Relaxed structures: Pd3PtZn2

In Pd3PtZn2, a fraction x of the Zn atoms was replaced by Cd. Every composition used one cell of 12 atoms with 4 of these sites, and the atoms and the lattice relaxed.

Pd3PtZn2 (P4/mmm), relaxed in r2SCAN:
{"group": "P4/mmm", "cell": {"a": 2.85, "c": 10.543}, "sites": [["Pd", "1a", 0, 0, 0], ["Pd", "2g", 0, 0, 0.3146], ["Pt", "1d", 0.5, 0.5, 0.5], ["Zn", "2h", 0.5, 0.5, 0.1617]]}

Pd3PtZn2 (P4/mmm), relaxed in PBEsol:
{"group": "P4/mmm", "cell": {"a": 2.824, "c": 10.55}, "sites": [["Pd", "1a", 0, 0, 0], ["Pd", "2g", 0, 0, 0.3166], ["Pt", "1d", 0.5, 0.5, 0.5], ["Zn", "2h", 0.5, 0.5, 0.1618]]}

Pd3PtZn2 (P4/mmm), relaxed in r2SCAN+SOC:
{"group": "P4/mmm", "cell": {"a": 2.841, "c": 10.605}, "sites": [["Pd", "1a", 0, 0, 0], ["Pd", "2g", 0, 0, 0.3152], ["Pt", "1d", 0.5, 0.5, 0.5], ["Zn", "2h", 0.5, 0.5, 0.1615]]}

Pd3PtZn2 (P4/mmm), relaxed in HSE06:
{"group": "P4/mmm", "cell": {"a": 2.872, "c": 10.465}, "sites": [["Pd", "1a", 0, 0, 0], ["Pd", "2g", 0, 0, 0.3148], ["Pt", "1d", 0.5, 0.5, 0.5], ["Zn", "2h", 0.5, 0.5, 0.1631]]}

Pd3PtZn2 (P4/mmm), relaxed in HSEsol:
{"group": "P4/mmm", "cell": {"a": 2.84, "c": 10.362}, "sites": [["Pd", "1a", 0, 0, 0], ["Pd", "2g", 0, 0, 0.3146], ["Pt", "1d", 0.5, 0.5, 0.5], ["Zn", "2h", 0.5, 0.5, 0.1627]]}

Pd6Pt2Zn3Cd (I4mm), relaxed in PBEsol:
{"group": "I4mm", "cell": {"a": 4.008, "c": 21.653}, "sites": [["Cd", "2a", 0, 0, 0.0801], ["Pd", "4b", 0, 0.5, 0.1645], ["Pd", "4b", 0, 0.5, 0.3416], ["Pd", "4b", 0, 0.5, 0.4938], ["Pt", "2a", 0, 0, 0.2526], ["Pt", "2a", 0, 0, 0.7526], ["Zn", "2a", 0, 0, 0.4165], ["Zn", "2a", 0, 0, 0.582], ["Zn", "2a", 0, 0, 0.9165]]}

Pd6Pt2Zn3Cd (I4mm), relaxed in r2SCAN+SOC:
{"group": "I4mm", "cell": {"a": 4.035, "c": 21.786}, "sites": [["Cd", "2a", 0, 0, 0.0799], ["Pd", "4b", 0, 0.5, 0.164], ["Pd", "4b", 0, 0.5, 0.3422], ["Pd", "4b", 0, 0.5, 0.4936], ["Pt", "2a", 0, 0, 0.2526], ["Pt", "2a", 0, 0, 0.7526], ["Zn", "2a", 0, 0, 0.4166], ["Zn", "2a", 0, 0, 0.5821], ["Zn", "2a", 0, 0, 0.9166]]}

Pd6Pt2Zn3Cd (I4mm), relaxed in HSEsol:
{"group": "I4mm", "cell": {"a": 4.026, "c": 21.329}, "sites": [["Cd", "2a", 0, 0, 0.0802], ["Pd", "4b", 0, 0.5, 0.1636], ["Pd", "4b", 0, 0.5, 0.3423], ["Pd", "4b", 0, 0.5, 0.4938], ["Pt", "2a", 0, 0, 0.2526], ["Pt", "2a", 0, 0, 0.7525], ["Zn", "2a", 0, 0, 0.4162], ["Zn", "2a", 0, 0, 0.5827], ["Zn", "2a", 0, 0, 0.9161]]}

Pd3PtZnCd (I4/mmm), relaxed in PBEsol:
{"group": "I4/mmm", "cell": {"a": 4.027, "c": 22.154}, "sites": [["Cd", "4e", 0, 0, 0.3328], ["Pd", "4d", 0, 0.5, 0.25], ["Pd", "8g", 0, 0.5, 0.0856], ["Pt", "2a", 0, 0, 0], ["Pt", "2b", 0, 0, 0.5], ["Zn", "4e", 0, 0, 0.1659]]}

Pd3PtZnCd (I4/mmm), relaxed in r2SCAN+SOC:
{"group": "I4/mmm", "cell": {"a": 4.059, "c": 22.266}, "sites": [["Cd", "4e", 0, 0, 0.3327], ["Pd", "4d", 0, 0.5, 0.25], ["Pd", "8g", 0, 0.5, 0.0861], ["Pt", "2a", 0, 0, 0], ["Pt", "2b", 0, 0, 0.5], ["Zn", "4e", 0, 0, 0.1658]]}

Pd3PtZnCd (I4/mmm), relaxed in HSE06:
{"group": "I4/mmm", "cell": {"a": 4.105, "c": 21.923}, "sites": [["Cd", "4e", 0, 0, 0.333], ["Pd", "4d", 0, 0.5, 0.25], ["Pd", "8g", 0, 0.5, 0.0864], ["Pt", "2a", 0, 0, 0], ["Pt", "2b", 0, 0, 0.5], ["Zn", "4e", 0, 0, 0.1647]]}

Pd3PtZnCd (I4/mmm), relaxed in HSEsol:
{"group": "I4/mmm", "cell": {"a": 4.052, "c": 21.75}, "sites": [["Cd", "4e", 0, 0, 0.3329], ["Pd", "4d", 0, 0.5, 0.25], ["Pd", "8g", 0, 0.5, 0.0865], ["Pt", "2a", 0, 0, 0], ["Pt", "2b", 0, 0, 0.5], ["Zn", "4e", 0, 0, 0.1652]]}

Pd6Pt2ZnCd3 (I4mm), relaxed in PBEsol:
{"group": "I4mm", "cell": {"a": 4.067, "c": 22.337}, "sites": [["Cd", "2a", 0, 0, 0.0832], ["Cd", "2a", 0, 0, 0.4152], ["Cd", "2a", 0, 0, 0.5832], ["Pd", "4b", 0, 0.5, 0.1687], ["Pd", "4b", 0, 0.5, 0.3358], ["Pd", "4b", 0, 0.5, 0.4957], ["Pt", "2a", 0, 0, 0.2519], ["Pt", "2a", 0, 0, 0.752], ["Zn", "2a", 0, 0, 0.9141]]}

Pd6Pt2ZnCd3 (I4mm), relaxed in r2SCAN+SOC:
{"group": "I4mm", "cell": {"a": 4.104, "c": 22.432}, "sites": [["Cd", "2a", 0, 0, 0.0831], ["Cd", "2a", 0, 0, 0.4153], ["Cd", "2a", 0, 0, 0.5832], ["Pd", "4b", 0, 0.5, 0.1685], ["Pd", "4b", 0, 0.5, 0.3362], ["Pd", "4b", 0, 0.5, 0.4955], ["Pt", "2a", 0, 0, 0.252], ["Pt", "2a", 0, 0, 0.752], ["Zn", "2a", 0, 0, 0.914]]}

Pd6Pt2ZnCd3 (I4mm), relaxed in HSEsol:
{"group": "I4mm", "cell": {"a": 4.094, "c": 21.908}, "sites": [["Cd", "2a", 0, 0, 0.0835], ["Cd", "2a", 0, 0, 0.4151], ["Cd", "2a", 0, 0, 0.5836], ["Pd", "4b", 0, 0.5, 0.1679], ["Pd", "4b", 0, 0.5, 0.3367], ["Pd", "4b", 0, 0.5, 0.4956], ["Pt", "2a", 0, 0, 0.2519], ["Pt", "2a", 0, 0, 0.752], ["Zn", "2a", 0, 0, 0.9134]]}

Pd3PtCd2 (P4/mmm), relaxed in r2SCAN:
{"group": "P4/mmm", "cell": {"a": 2.941, "c": 11.252}, "sites": [["Cd", "2h", 0.5, 0.5, 0.1706], ["Pd", "1a", 0, 0, 0], ["Pd", "2g", 0, 0, 0.3365], ["Pt", "1d", 0.5, 0.5, 0.5]]}
